Relaxed structures: Ta2W2MoN5

Biaxial strain was applied to Ta2W2MoN5 in the (0001) plane. Positive strain is tensile. The atoms and the rest of the lattice relaxed, so that the only stress is the imposed one.

Ta2W2MoN5 (P3m1), +0.8% biaxial strain in the (0001) plane, relaxed in PBEsol (VASP):
{"group": "P3m1", "cell": {"a": 2.908, "c": 14.207}, "sites": [["Mo", "1a", 0, 0, 0.5012], ["N", "1c", "2/3", "1/3", 0.0014], ["N", "1c", "2/3", "1/3", 0.198], ["N", "1c", "2/3", "1/3", 0.3997], ["N", "1c", "2/3", "1/3", 0.6024], ["N", "1c", "2/3", "1/3", 0.7986], ["Ta", "1a", 0, 0, 0.3013], ["Ta", "1a", 0, 0, 0.8993], ["W", "1a", 0, 0, 0.1001], ["W", "1a", 0, 0, 0.6979]]}

Ta2W2MoN5 (P3m1), +1.6% biaxial strain in the (0001) plane, relaxed in PBEsol (VASP):
{"group": "P3m1", "cell": {"a": 2.931, "c": 14.142}, "sites": [["Mo", "1a", 0, 0, 0.5015], ["N", "1c", "2/3", "1/3", 0.0013], ["N", "1c", "2/3", "1/3", 0.1982], ["N", "1c", "2/3", "1/3", 0.3997], ["N", "1c", "2/3", "1/3", 0.6024], ["N", "1c", "2/3", "1/3", 0.7986], ["Ta", "1a", 0, 0, 0.3014], ["Ta", "1a", 0, 0, 0.8992], ["W", "1a", 0, 0, 0.1001], ["W", "1a", 0, 0, 0.6977]]}

Ta2W2MoN5 (P3m1), +2.4% biaxial strain in the (0001) plane, relaxed in PBEsol (VASP):
{"group": "P3m1", "cell": {"a": 2.955, "c": 14.075}, "sites": [["Mo", "1a", 0, 0, 0.5018], ["N", "1c", "2/3", "1/3", 0.0012], ["N", "1c", "2/3", "1/3", 0.1983], ["N", "1c", "2/3", "1/3", 0.3997], ["N", "1c", "2/3", "1/3", 0.6023], ["N", "1c", "2/3", "1/3", 0.7985], ["Ta", "1a", 0, 0, 0.3015], ["Ta", "1a", 0, 0, 0.8991], ["W", "1a", 0, 0, 0.1001], ["W", "1a", 0, 0, 0.6973]]}

Ta2W2MoN5 (P3m1), +2.4% biaxial strain in the (0001) plane, other dimensions held, relaxed in PBEsol (VASP):
{"group": "P3m1", "cell": {"a": 2.955, "c": 14.273}, "sites": [["Mo", "1a", 0, 0, 0.5015], ["N", "1c", "2/3", "1/3", 0.0013], ["N", "1c", "2/3", "1/3", 0.198], ["N", "1c", "2/3", "1/3", 0.3992], ["N", "1c", "2/3", "1/3", 0.6029], ["N", "1c", "2/3", "1/3", 0.7988], ["Ta", "1a", 0, 0, 0.3013], ["Ta", "1a", 0, 0, 0.8992], ["W", "1a", 0, 0, 0.1001], ["W", "1a", 0, 0, 0.6977]]}
